Relaxed structures: Ti4NiC2

In Ti4NiC2, one Ni atom in 6 was replaced by Al, Mn or Fe. All runs used one cell of 42 atoms, in which the atoms and the lattice relaxed.

Ti4NiC2 (Cmcm), relaxed in r2SCAN:
{"group": "Cmcm", "cell": {"a": 3.082, "b": 10.243, "c": 10.961}, "sites": [["C", "8f", 0, 0.3651, 0.0606], ["Ni", "4c", 0, 0.1125, 0.25], ["Ti", "4a", 0, 0, 0], ["Ti", "4c", 0, 0.4349, 0.25], ["Ti", "8f", 0, 0.2663, 0.6085]]}

Ti4NiC2 (Cmcm), relaxed in PBEsol:
{"group": "Cmcm", "cell": {"a": 3.062, "b": 10.149, "c": 10.898}, "sites": [["C", "8f", 0, 0.3654, 0.0615], ["Ni", "4c", 0, 0.1131, 0.25], ["Ti", "4a", 0, 0, 0], ["Ti", "4c", 0, 0.4347, 0.25], ["Ti", "8f", 0, 0.2671, 0.6078]]}

Ti4NiC2 (Cmcm), relaxed in r2SCAN+rVV10:
{"group": "Cmcm", "cell": {"a": 3.076, "b": 10.222, "c": 10.933}, "sites": [["C", "8f", 0, 0.3651, 0.0606], ["Ni", "4c", 0, 0.1124, 0.25], ["Ti", "4a", 0, 0, 0], ["Ti", "4c", 0, 0.4348, 0.25], ["Ti", "8f", 0, 0.2665, 0.6087]]}

Ti4NiC2 (Cmcm), relaxed in HSE06:
{"group": "Cmcm", "cell": {"a": 3.064, "b": 10.206, "c": 10.925}, "sites": [["C", "8f", 0, 0.365, 0.0603], ["Ni", "4c", 0, 0.1125, 0.25], ["Ti", "4a", 0, 0, 0], ["Ti", "4c", 0, 0.4346, 0.25], ["Ti", "8f", 0, 0.2659, 0.6085]]}

Ti4NiC2 (Cmcm), relaxed in HISS:
{"group": "Cmcm", "cell": {"a": 3.047, "b": 10.205, "c": 10.878}, "sites": [["C", "8f", 0, 0.3647, 0.0597], ["Ni", "4c", 0, 0.112, 0.25], ["Ti", "4a", 0, 0, 0], ["Ti", "4c", 0, 0.4331, 0.25], ["Ti", "8f", 0, 0.2655, 0.6092]]}

Al substituting for Ni in Ti4NiC2 (Cmcm), 1 in 6, relaxed in r2SCAN:
{"group": "Amm2", "cell": {"a": 10.976, "b": 9.279, "c": 10.312}, "sites": [["Al", "2a", 0, 0, 0.4409], ["C", "4c", 0.1903, 0, 0.6994], ["C", "4c", 0.3105, 0, 0.9688], ["C", "8f", 0.1915, 0.1663, 0.1986], ["C", "8f", 0.3118, 0.167, 0.4687], ["Ni", "2b", 0.5, 0, 0.2208], ["Ni", "4d", 0, 0.1701, 0.9479], ["Ni", "4e", 0.5, 0.1651, 0.7213], ["Ti", "2a", 0, 0, 0.7664], ["Ti", "2b", 0.5, 0, 0.8992], ["Ti", "4c", 0.1414, 0, 0.067], ["Ti", "4c", 0.2499, 0, 0.3337], ["Ti", "4c", 0.3583, 0, 0.5987], ["Ti", "4d", 0, 0.181, 0.2564], ["Ti", "4e", 0.5, 0.1672, 0.3978], ["Ti", "8f", 0.1455, 0.1709, 0.571], ["Ti", "8f", 0.2502, 0.1669, 0.8346], ["Ti", "8f", 0.3601, 0.1654, 0.0999]]}

Al substituting for Ni in Ti4NiC2 (Cmcm), 1 in 6, relaxed in PBEsol:
{"group": "Amm2", "cell": {"a": 10.909, "b": 9.219, "c": 10.22}, "sites": [["Al", "2a", 0, 0, 0.4407], ["C", "4c", 0.1892, 0, 0.6998], ["C", "4c", 0.3114, 0, 0.9683], ["C", "8f", 0.1908, 0.1661, 0.1989], ["C", "8f", 0.3127, 0.1671, 0.4685], ["Ni", "2b", 0.5, 0, 0.2205], ["Ni", "4d", 0, 0.1702, 0.9483], ["Ni", "4e", 0.5, 0.1653, 0.7206], ["Ti", "2a", 0, 0, 0.7671], ["Ti", "2b", 0.5, 0, 0.899], ["Ti", "4c", 0.1421, 0, 0.0661], ["Ti", "4c", 0.25, 0, 0.3337], ["Ti", "4c", 0.3576, 0, 0.5996], ["Ti", "4d", 0, 0.181, 0.2561], ["Ti", "4e", 0.5, 0.1672, 0.3979], ["Ti", "8f", 0.1462, 0.1709, 0.5705], ["Ti", "8f", 0.2502, 0.1669, 0.8346], ["Ti", "8f", 0.3594, 0.1654, 0.1005]]}

Al substituting for Ni in Ti4NiC2 (Cmcm), 1 in 6, relaxed in r2SCAN+rVV10:
{"group": "Amm2", "cell": {"a": 10.948, "b": 9.262, "c": 10.291}, "sites": [["Al", "2a", 0, 0, 0.4406], ["C", "4c", 0.1902, 0, 0.6994], ["C", "4c", 0.3106, 0, 0.9687], ["C", "8f", 0.1915, 0.1663, 0.1986], ["C", "8f", 0.3119, 0.167, 0.4687], ["Ni", "2b", 0.5, 0, 0.2209], ["Ni", "4d", 0, 0.1701, 0.9478], ["Ni", "4e", 0.5, 0.1651, 0.7214], ["Ti", "2a", 0, 0, 0.7666], ["Ti", "2b", 0.5, 0, 0.8992], ["Ti", "4c", 0.1412, 0, 0.0667], ["Ti", "4c", 0.25, 0, 0.3337], ["Ti", "4c", 0.3585, 0, 0.5989], ["Ti", "4d", 0, 0.1809, 0.2563], ["Ti", "4e", 0.5, 0.1672, 0.3978], ["Ti", "8f", 0.1453, 0.1709, 0.5708], ["Ti", "8f", 0.2502, 0.1669, 0.8346], ["Ti", "8f", 0.3604, 0.1654, 0.1001]]}

Al substituting for Ni in Ti4NiC2 (Cmcm), 1 in 6, relaxed in HSE06:
{"group": "Amm2", "cell": {"a": 10.934, "b": 9.225, "c": 10.277}, "sites": [["Al", "2a", 0, 0, 0.4392], ["C", "4c", 0.1906, 0, 0.6992], ["C", "4c", 0.31, 0, 0.9691], ["C", "8f", 0.1916, 0.1666, 0.1985], ["C", "8f", 0.3116, 0.1669, 0.4688], ["Ni", "2b", 0.5, 0, 0.2205], ["Ni", "4d", 0, 0.1702, 0.9489], ["Ni", "4e", 0.5, 0.1648, 0.7217], ["Ti", "2a", 0, 0, 0.7647], ["Ti", "2b", 0.5, 0, 0.9001], ["Ti", "4c", 0.1413, 0, 0.0676], ["Ti", "4c", 0.2498, 0, 0.3338], ["Ti", "4c", 0.3581, 0, 0.5981], ["Ti", "4d", 0, 0.1835, 0.2567], ["Ti", "4e", 0.5, 0.1673, 0.3981], ["Ti", "8f", 0.1452, 0.1706, 0.5712], ["Ti", "8f", 0.25, 0.1669, 0.8344], ["Ti", "8f", 0.36, 0.1652, 0.0993]]}

Al substituting for Ni in Ti4NiC2 (Cmcm), 1 in 6, relaxed in HISS:
{"group": "Amm2", "cell": {"a": 10.891, "b": 9.188, "c": 10.258}, "sites": [["Al", "2a", 0, 0, 0.4389], ["C", "4c", 0.1909, 0, 0.6993], ["C", "4c", 0.3093, 0, 0.9693], ["C", "8f", 0.192, 0.1665, 0.1981], ["C", "8f", 0.3111, 0.1668, 0.469], ["Ni", "2b", 0.5, 0, 0.2204], ["Ni", "4d", 0, 0.1731, 0.9488], ["Ni", "4e", 0.5, 0.1648, 0.7222], ["Ti", "2a", 0, 0, 0.7644], ["Ti", "2b", 0.5, 0, 0.9014], ["Ti", "4c", 0.1402, 0, 0.0676], ["Ti", "4c", 0.2498, 0, 0.3337], ["Ti", "4c", 0.3588, 0, 0.598], ["Ti", "4d", 0, 0.1832, 0.2557], ["Ti", "4e", 0.5, 0.1671, 0.3994], ["Ti", "8f", 0.1449, 0.1705, 0.5715], ["Ti", "8f", 0.25, 0.1671, 0.8343], ["Ti", "8f", 0.3605, 0.1651, 0.099]]}

Mn substituting for Ni in Ti4NiC2 (Cmcm), 1 in 6, relaxed in r2SCAN:
{"group": "Amm2", "cell": {"a": 10.982, "b": 9.231, "c": 10.236}, "sites": [["C", "4c", 0.1892, 0, 0.6995], ["C", "4c", 0.3111, 0, 0.9689], ["C", "8f", 0.19, 0.1672, 0.1984], ["C", "8f", 0.3113, 0.1668, 0.4678], ["Mn", "2a", 0, 0, 0.443], ["Ni", "2b", 0.5, 0, 0.2212], ["Ni", "4d", 0, 0.1652, 0.9491], ["Ni", "4e", 0.5, 0.1659, 0.7208], ["Ti", "2a", 0, 0, 0.7682], ["Ti", "2b", 0.5, 0, 0.8987], ["Ti", "4c", 0.1424, 0, 0.0671], ["Ti", "4c", 0.2464, 0, 0.3348], ["Ti", "4c", 0.3582, 0, 0.5996], ["Ti", "4d", 0, 0.1666, 0.2695], ["Ti", "4e", 0.5, 0.1668, 0.3982], ["Ti", "8f", 0.1408, 0.1652, 0.5651], ["Ti", "8f", 0.2499, 0.1662, 0.8326], ["Ti", "8f", 0.3582, 0.1672, 0.0996]]}

Mn substituting for Ni in Ti4NiC2 (Cmcm), 1 in 6, relaxed in PBEsol:
{"group": "Amm2", "cell": {"a": 10.914, "b": 9.172, "c": 10.14}, "sites": [["C", "4c", 0.1881, 0, 0.6994], ["C", "4c", 0.312, 0, 0.9685], ["C", "8f", 0.1889, 0.1672, 0.1986], ["C", "8f", 0.3119, 0.1667, 0.4675], ["Mn", "2a", 0, 0, 0.4442], ["Ni", "2b", 0.5, 0, 0.2207], ["Ni", "4d", 0, 0.1653, 0.9495], ["Ni", "4e", 0.5, 0.1661, 0.7202], ["Ti", "2a", 0, 0, 0.7681], ["Ti", "2b", 0.5, 0, 0.8989], ["Ti", "4c", 0.1429, 0, 0.066], ["Ti", "4c", 0.2465, 0, 0.3346], ["Ti", "4c", 0.3575, 0, 0.6004], ["Ti", "4d", 0, 0.1661, 0.2697], ["Ti", "4e", 0.5, 0.1668, 0.3987], ["Ti", "8f", 0.1414, 0.1657, 0.5645], ["Ti", "8f", 0.25, 0.1662, 0.8327], ["Ti", "8f", 0.3576, 0.1671, 0.1003]]}

Mn substituting for Ni in Ti4NiC2 (Cmcm), 1 in 6, relaxed in r2SCAN+rVV10:
{"group": "Amm2", "cell": {"a": 10.954, "b": 9.214, "c": 10.214}, "sites": [["C", "4c", 0.1892, 0, 0.6995], ["C", "4c", 0.3112, 0, 0.9689], ["C", "8f", 0.1899, 0.1673, 0.1985], ["C", "8f", 0.3114, 0.1668, 0.4678], ["Mn", "2a", 0, 0, 0.4431], ["Ni", "2b", 0.5, 0, 0.2213], ["Ni", "4d", 0, 0.1652, 0.949], ["Ni", "4e", 0.5, 0.1659, 0.7209], ["Ti", "2a", 0, 0, 0.768], ["Ti", "2b", 0.5, 0, 0.8987], ["Ti", "4c", 0.1421, 0, 0.0668], ["Ti", "4c", 0.2464, 0, 0.3347], ["Ti", "4c", 0.3584, 0, 0.5998], ["Ti", "4d", 0, 0.1667, 0.2694], ["Ti", "4e", 0.5, 0.1668, 0.3982], ["Ti", "8f", 0.1406, 0.1652, 0.5649], ["Ti", "8f", 0.2499, 0.1662, 0.8326], ["Ti", "8f", 0.3584, 0.1672, 0.0998]]}

Mn substituting for Ni in Ti4NiC2 (Cmcm), 1 in 6, relaxed in HSE06:
{"group": "Amm2", "cell": {"a": 10.956, "b": 9.16, "c": 10.21}, "sites": [["C", "4c", 0.1898, 0, 0.6993], ["C", "4c", 0.3109, 0, 0.9691], ["C", "8f", 0.1903, 0.1675, 0.1985], ["C", "8f", 0.3113, 0.1668, 0.4681], ["Mn", "2a", 0, 0, 0.4419], ["Ni", "2b", 0.5, 0, 0.2216], ["Ni", "4d", 0, 0.1634, 0.9492], ["Ni", "4e", 0.5, 0.1657, 0.7209], ["Ti", "2a", 0, 0, 0.7663], ["Ti", "2b", 0.5, 0, 0.8997], ["Ti", "4c", 0.1429, 0, 0.0684], ["Ti", "4c", 0.2465, 0, 0.335], ["Ti", "4c", 0.3582, 0, 0.5992], ["Ti", "4d", 0, 0.1675, 0.2687], ["Ti", "4e", 0.5, 0.1672, 0.3986], ["Ti", "8f", 0.1408, 0.1643, 0.5651], ["Ti", "8f", 0.2496, 0.1662, 0.8327], ["Ti", "8f", 0.3581, 0.1674, 0.0991]]}

Mn substituting for Ni in Ti4NiC2 (Cmcm), 1 in 6, relaxed in HISS:
{"group": "Amm2", "cell": {"a": 10.914, "b": 9.109, "c": 10.219}, "sites": [["C", "4c", 0.1909, 0, 0.6989], ["C", "4c", 0.3102, 0, 0.9697], ["C", "8f", 0.1911, 0.1678, 0.1985], ["C", "8f", 0.3111, 0.167, 0.4684], ["Mn", "2a", 0, 0, 0.4404], ["Ni", "2b", 0.5, 0, 0.2225], ["Ni", "4d", 0, 0.1618, 0.9501], ["Ni", "4e", 0.5, 0.1651, 0.7218], ["Ti", "2a", 0, 0, 0.7614], ["Ti", "2b", 0.5, 0, 0.9018], ["Ti", "4c", 0.1422, 0, 0.0699], ["Ti", "4c", 0.2468, 0, 0.3349], ["Ti", "4c", 0.3585, 0, 0.5984], ["Ti", "4d", 0, 0.1722, 0.2662], ["Ti", "4e", 0.5, 0.1678, 0.3999], ["Ti", "8f", 0.1396, 0.1642, 0.5654], ["Ti", "8f", 0.2492, 0.1659, 0.8325], ["Ti", "8f", 0.3587, 0.1676, 0.0988]]}

Fe substituting for Ni in Ti4NiC2 (Cmcm), 1 in 6, relaxed in r2SCAN:
{"group": "Amm2", "cell": {"a": 10.976, "b": 9.226, "c": 10.237}, "sites": [["C", "4c", 0.1897, 0, 0.6996], ["C", "4c", 0.3109, 0, 0.9686], ["C", "8f", 0.1896, 0.167, 0.1983], ["C", "8f", 0.3109, 0.1665, 0.4679], ["Fe", "2a", 0, 0, 0.4441], ["Ni", "2b", 0.5, 0, 0.2209], ["Ni", "4d", 0, 0.1666, 0.9479], ["Ni", "4e", 0.5, 0.1665, 0.7209], ["Ti", "2a", 0, 0, 0.7687], ["Ti", "2b", 0.5, 0, 0.8986], ["Ti", "4c", 0.142, 0, 0.067], ["Ti", "4c", 0.2478, 0, 0.3343], ["Ti", "4c", 0.3587, 0, 0.5999], ["Ti", "4d", 0, 0.1652, 0.2699], ["Ti", "4e", 0.5, 0.1665, 0.3984], ["Ti", "8f", 0.1406, 0.1642, 0.5652], ["Ti", "8f", 0.2498, 0.1664, 0.8328], ["Ti", "8f", 0.3581, 0.1672, 0.0995]]}

Fe substituting for Ni in Ti4NiC2 (Cmcm), 1 in 6, relaxed in PBEsol:
{"group": "Amm2", "cell": {"a": 10.909, "b": 9.168, "c": 10.14}, "sites": [["C", "4c", 0.1885, 0, 0.6995], ["C", "4c", 0.3118, 0, 0.9683], ["C", "8f", 0.1885, 0.167, 0.1986], ["C", "8f", 0.3116, 0.1665, 0.4676], ["Fe", "2a", 0, 0, 0.4454], ["Ni", "2b", 0.5, 0, 0.2204], ["Ni", "4d", 0, 0.1663, 0.9487], ["Ni", "4e", 0.5, 0.1666, 0.7203], ["Ti", "2a", 0, 0, 0.7683], ["Ti", "2b", 0.5, 0, 0.8988], ["Ti", "4c", 0.1426, 0, 0.0659], ["Ti", "4c", 0.2478, 0, 0.3341], ["Ti", "4c", 0.3579, 0, 0.6006], ["Ti", "4d", 0, 0.1649, 0.2701], ["Ti", "4e", 0.5, 0.1666, 0.3988], ["Ti", "8f", 0.1412, 0.1647, 0.5644], ["Ti", "8f", 0.2498, 0.1664, 0.8328], ["Ti", "8f", 0.3575, 0.1671, 0.1003]]}

Fe substituting for Ni in Ti4NiC2 (Cmcm), 1 in 6, relaxed in r2SCAN+rVV10:
{"group": "Amm2", "cell": {"a": 10.948, "b": 9.209, "c": 10.215}, "sites": [["C", "4c", 0.1896, 0, 0.6996], ["C", "4c", 0.3109, 0, 0.9686], ["C", "8f", 0.1895, 0.167, 0.1983], ["C", "8f", 0.311, 0.1665, 0.4679], ["Fe", "2a", 0, 0, 0.444], ["Ni", "2b", 0.5, 0, 0.221], ["Ni", "4d", 0, 0.1667, 0.9479], ["Ni", "4e", 0.5, 0.1665, 0.721], ["Ti", "2a", 0, 0, 0.7686], ["Ti", "2b", 0.5, 0, 0.8986], ["Ti", "4c", 0.1418, 0, 0.0668], ["Ti", "4c", 0.2479, 0, 0.3342], ["Ti", "4c", 0.3589, 0, 0.6001], ["Ti", "4d", 0, 0.1653, 0.2697], ["Ti", "4e", 0.5, 0.1665, 0.3984], ["Ti", "8f", 0.1404, 0.1642, 0.565], ["Ti", "8f", 0.2498, 0.1664, 0.8328], ["Ti", "8f", 0.3584, 0.1672, 0.0998]]}

Fe substituting for Ni in Ti4NiC2 (Cmcm), 1 in 6, relaxed in HSE06:
{"group": "Amm2", "cell": {"a": 10.944, "b": 9.17, "c": 10.196}, "sites": [["C", "4c", 0.1902, 0, 0.6998], ["C", "4c", 0.3108, 0, 0.9689], ["C", "8f", 0.1896, 0.167, 0.1981], ["C", "8f", 0.3108, 0.1664, 0.468], ["Fe", "2a", 0, 0, 0.4443], ["Ni", "2b", 0.5, 0, 0.221], ["Ni", "4d", 0, 0.1667, 0.9482], ["Ni", "4e", 0.5, 0.1665, 0.721], ["Ti", "2a", 0, 0, 0.7685], ["Ti", "2b", 0.5, 0, 0.8991], ["Ti", "4c", 0.1422, 0, 0.0676], ["Ti", "4c", 0.248, 0, 0.3342], ["Ti", "4c", 0.3586, 0, 0.5996], ["Ti", "4d", 0, 0.1656, 0.2695], ["Ti", "4e", 0.5, 0.1666, 0.3986], ["Ti", "8f", 0.1403, 0.1631, 0.5652], ["Ti", "8f", 0.2494, 0.1664, 0.8327], ["Ti", "8f", 0.3578, 0.1674, 0.0991]]}

Fe substituting for Ni in Ti4NiC2 (Cmcm), 1 in 6, relaxed in HISS:
{"group": "Amm2", "cell": {"a": 10.9, "b": 9.125, "c": 10.188}, "sites": [["C", "4c", 0.1908, 0, 0.6995], ["C", "4c", 0.3104, 0, 0.9693], ["C", "8f", 0.1902, 0.1671, 0.1979], ["C", "8f", 0.3105, 0.1665, 0.4683], ["Fe", "2a", 0, 0, 0.4432], ["Ni", "2b", 0.5, 0, 0.2217], ["Ni", "4d", 0, 0.1661, 0.9481], ["Ni", "4e", 0.5, 0.1661, 0.7217], ["Ti", "2a", 0, 0, 0.7658], ["Ti", "2b", 0.5, 0, 0.9006], ["Ti", "4c", 0.1418, 0, 0.0685], ["Ti", "4c", 0.248, 0, 0.3344], ["Ti", "4c", 0.3589, 0, 0.599], ["Ti", "4d", 0, 0.1682, 0.2676], ["Ti", "4e", 0.5, 0.1668, 0.3997], ["Ti", "8f", 0.1396, 0.1632, 0.5656], ["Ti", "8f", 0.2492, 0.1663, 0.8327], ["Ti", "8f", 0.3583, 0.1675, 0.0988]]}
